Relaxed structures: Fe2VN3

Films of Fe2VN3 with (11-20) faces were cut to different thicknesses. Each has the bulk's composition, and bare surfaces. Indices refer to the conventional cell of the ordered crystal (P3m1). On the cubic axes of the simpler crystal in which V and Fe aren't told apart, (11-20) is of the type {110}. The in-plane lattice was held at the bulk's, and all atoms relaxed.

The (11-20) surface of Fe2VN3 (P3m1), 4.5 Å film, spin-polarized, relaxed in PBEsol (doubtful):
18
Lattice="7.3975 0 0 0 5.1845 0 0 0 15.993" pbc="T T F"
N 3.08 0.82 6.439
N 5.449 2.518 6.42
N 0.712 4.272 6.375
Fe 4.783 0.96 6.838
V 7.195 2.758 6.754
Fe 2.445 4.448 6.764
Fe 2.613 1.615 7.996
N 0.738 1.715 7.996
N 3.128 3.35 7.996
Fe 4.953 3.449 7.996
V 0.233 5.086 7.996
N 5.733 5.08 7.996
Fe 4.783 0.96 9.155
V 7.195 2.758 9.239
Fe 2.445 4.448 9.229
N 3.08 0.82 9.554
N 5.449 2.518 9.573
N 0.712 4.272 9.618

The (11-20) surface of Fe2VN3 (P3m1), 6.0 Å film, spin-polarized, relaxed in PBEsol:
24
Lattice="7.3975 0 0 0 5.1845 0 0 0 17.4895" pbc="T T F"
N 5.415 2.531 6.418
N 0.68 4.277 6.377
N 3.096 0.819 6.481
V 7.183 2.771 6.71
Fe 4.744 1.034 6.928
Fe 2.372 4.493 6.862
N 0.719 1.697 7.851
Fe 2.578 1.65 8.008
N 3.149 3.367 7.995
Fe 4.978 3.429 7.997
V 0.134 5.092 8.011
N 5.639 5.131 8.008
N 3.149 0.775 9.495
Fe 4.978 0.837 9.492
V 0.134 2.5 9.479
N 5.639 2.539 9.482
Fe 2.578 4.242 9.482
N 0.719 4.29 9.638
Fe 2.372 1.9 10.627
Fe 4.744 3.626 10.562
V 7.183 0.178 10.78
N 3.096 3.411 11.008
N 0.68 1.685 11.112
N 5.415 5.124 11.071
